Relaxed structures: Al6C3N2

In Al6C3N2, one Al atom in 24 (next to 1 C and 3 N) was replaced by Mn or Pt. All runs used one cell of 44 atoms, in which the atoms and the lattice relaxed.

Mn substituting for Al (next to 1 C and 3 N) in Al6C3N2 (R-3m), 1 in 24, spin-polarized, relaxed in r2SCAN:
{"group": "R3m", "cell": {"a": 6.534, "c": 40.25}, "sites": [["Al", "3a", 0, 0, 0.19], ["Al", "3a", 0, 0, 0.3087], ["Al", "3a", 0, 0, 0.6914], ["Al", "3a", 0, 0, 0.8102], ["Al", "3a", 0, 0, 0.913], ["Al", "9b", 0.0001, 0.5, 0.3089], ["Al", "9b", 0.0043, 0.5022, 0.0866], ["Al", "9b", 0.1671, 0.3341, 0.2465], ["Al", "9b", 0.1674, 0.3349, 0.5226], ["Al", "9b", 0.168, 0.3359, 0.1439], ["Al", "9b", 0.1683, 0.3365, 0.0249], ["C", "3a", 0, 0, 0.0002], ["C", "3a", 0, 0, 0.1361], ["C", "3a", 0, 0, 0.8653], ["C", "9b", 0.1669, 0.3339, 0.4683], ["C", "9b", 0.167, 0.3341, 0.3329], ["C", "9b", 0.1672, 0.3345, 0.1985], ["Mn", "3a", 0, 0, 0.0866], ["N", "3a", 0, 0, 0.2635], ["N", "3a", 0, 0, 0.7365], ["N", "9b", 0.1668, 0.3336, 0.597], ["N", "9b", 0.1766, 0.3533, 0.0695]]}

Mn substituting for Al (next to 1 C and 3 N) in Al6C3N2 (R-3m), 1 in 24, spin-polarized, relaxed in PBEsol:
{"group": "R3m", "cell": {"a": 6.535, "c": 40.177}, "sites": [["Al", "3a", 0, 0, 0.1907], ["Al", "3a", 0, 0, 0.3088], ["Al", "3a", 0, 0, 0.6914], ["Al", "3a", 0, 0, 0.8104], ["Al", "3a", 0, 0, 0.9131], ["Al", "9b", 0.0021, 0.5011, 0.0868], ["Al", "9b", 0.1668, 0.3336, 0.6423], ["Al", "9b", 0.1671, 0.3342, 0.2464], ["Al", "9b", 0.1676, 0.3352, 0.5226], ["Al", "9b", 0.1678, 0.3355, 0.025], ["Al", "9b", 0.1683, 0.3366, 0.1437], ["C", "3a", 0, 0, 0.0002], ["C", "3a", 0, 0, 0.134], ["C", "3a", 0, 0, 0.8652], ["C", "9b", 0.167, 0.3339, 0.3331], ["C", "9b", 0.1671, 0.3341, 0.1982], ["C", "9b", 0.1672, 0.3344, 0.4685], ["Mn", "3a", 0, 0, 0.0864], ["N", "3a", 0, 0, 0.2632], ["N", "3a", 0, 0, 0.7367], ["N", "9b", 0.0001, 0.5001, 0.2634], ["N", "9b", 0.1741, 0.3482, 0.0701]]}

Mn substituting for Al (next to 1 C and 3 N) in Al6C3N2 (R-3m), 1 in 24, spin-polarized, relaxed in r2SCAN+rVV10:
{"group": "R3m", "cell": {"a": 6.527, "c": 40.21}, "sites": [["Al", "3a", 0, 0, 0.0869], ["Al", "3a", 0, 0, 0.1898], ["Al", "3a", 0, 0, 0.3086], ["Al", "3a", 0, 0, 0.6913], ["Al", "3a", 0, 0, 0.81], ["Al", "9b", 0.0008, 0.5004, 0.0868], ["Al", "9b", 0.0015, 0.5007, 0.8108], ["Al", "9b", 0.0025, 0.5013, 0.1894], ["Al", "9b", 0.0031, 0.5016, 0.3084], ["Al", "9b", 0.1667, 0.3334, 0.0244], ["Al", "9b", 0.1688, 0.3375, 0.2467], ["C", "3a", 0, 0, 0.1347], ["C", "3a", 0, 0, 0.8639], ["C", "3a", 0, 0, 0.9998], ["C", "9b", 0.0006, 0.5003, 0.865], ["C", "9b", 0.0008, 0.5004, 0.0005], ["C", "9b", 0.0012, 0.5006, 0.1348], ["Mn", "3a", 0, 0, 0.9134], ["N", "3a", 0, 0, 0.2635], ["N", "3a", 0, 0, 0.7365], ["N", "9b", 0.0003, 0.5001, 0.7364], ["N", "9b", 0.0199, 0.5099, 0.2638]]}

Pt substituting for Al (next to 1 C and 3 N) in Al6C3N2 (R-3m), 1 in 24, spin-polarized, relaxed in r2SCAN:
{"group": "R3m", "cell": {"a": 6.538, "c": 40.492}, "sites": [["Al", "3a", 0, 0, 0.0869], ["Al", "3a", 0, 0, 0.1899], ["Al", "3a", 0, 0, 0.309], ["Al", "3a", 0, 0, 0.6916], ["Al", "3a", 0, 0, 0.8088], ["Al", "9b", 0.0015, 0.5008, 0.0867], ["Al", "9b", 0.0019, 0.5009, 0.3093], ["Al", "9b", 0.0028, 0.5014, 0.8103], ["Al", "9b", 0.0093, 0.5047, 0.1889], ["Al", "9b", 0.1674, 0.3348, 0.0249], ["Al", "9b", 0.1683, 0.3366, 0.2472], ["C", "3a", 0, 0, 0.0006], ["C", "3a", 0, 0, 0.1346], ["C", "3a", 0, 0, 0.8599], ["C", "9b", 0.001, 0.5005, 0.8651], ["C", "9b", 0.0018, 0.5009, 0.0013], ["C", "9b", 0.0027, 0.5013, 0.1345], ["N", "3a", 0, 0, 0.2639], ["N", "3a", 0, 0, 0.7368], ["N", "9b", 0.0005, 0.5002, 0.7366], ["N", "9b", 0.0298, 0.5149, 0.2653], ["Pt", "3a", 0, 0, 0.9076]]}

Pt substituting for Al (next to 1 C and 3 N) in Al6C3N2 (R-3m), 1 in 24, spin-polarized, relaxed in PBEsol (doubtful):
{"group": "R3m", "cell": {"a": 6.539, "c": 40.51}, "sites": [["Al", "3a", 0, 0, 0.087], ["Al", "3a", 0, 0, 0.1897], ["Al", "3a", 0, 0, 0.309], ["Al", "3a", 0, 0, 0.6917], ["Al", "3a", 0, 0, 0.809], ["Al", "9b", 0.0016, 0.5008, 0.0868], ["Al", "9b", 0.0031, 0.5016, 0.8103], ["Al", "9b", 0.0032, 0.5016, 0.3092], ["Al", "9b", 0.0103, 0.5051, 0.1889], ["Al", "9b", 0.1672, 0.3345, 0.0249], ["Al", "9b", 0.1675, 0.335, 0.247], ["C", "3a", 0, 0, 0.0004], ["C", "3a", 0, 0, 0.1347], ["C", "3a", 0, 0, 0.8606], ["C", "9b", 0.0016, 0.5008, 0.865], ["C", "9b", 0.0019, 0.5009, 0.0013], ["C", "9b", 0.003, 0.5015, 0.1347], ["N", "3a", 0, 0, 0.2638], ["N", "3a", 0, 0, 0.737], ["N", "9b", 0.0006, 0.5003, 0.7369], ["N", "9b", 0.0274, 0.5137, 0.2648], ["Pt", "3a", 0, 0, 0.9079]]}

Pt substituting for Al (next to 1 C and 3 N) in Al6C3N2 (R-3m), 1 in 24, spin-polarized, relaxed in r2SCAN+rVV10:
{"group": "R3m", "cell": {"a": 6.53, "c": 40.449}, "sites": [["Al", "3a", 0, 0, 0.0869], ["Al", "3a", 0, 0, 0.1898], ["Al", "3a", 0, 0, 0.3089], ["Al", "3a", 0, 0, 0.6916], ["Al", "3a", 0, 0, 0.8088], ["Al", "9b", 0.0015, 0.5008, 0.0867], ["Al", "9b", 0.0018, 0.5009, 0.3093], ["Al", "9b", 0.0028, 0.5014, 0.8103], ["Al", "9b", 0.0092, 0.5046, 0.1889], ["Al", "9b", 0.1674, 0.3348, 0.0249], ["Al", "9b", 0.1682, 0.3365, 0.2472], ["C", "3a", 0, 0, 0.0006], ["C", "3a", 0, 0, 0.1346], ["C", "3a", 0, 0, 0.86], ["C", "9b", 0.0011, 0.5005, 0.8651], ["C", "9b", 0.0018, 0.5009, 0.0013], ["C", "9b", 0.0027, 0.5013, 0.1345], ["N", "3a", 0, 0, 0.2639], ["N", "3a", 0, 0, 0.7368], ["N", "9b", 0.0005, 0.5002, 0.7367], ["N", "9b", 0.0297, 0.5149, 0.2652], ["Pt", "3a", 0, 0, 0.9077]]}
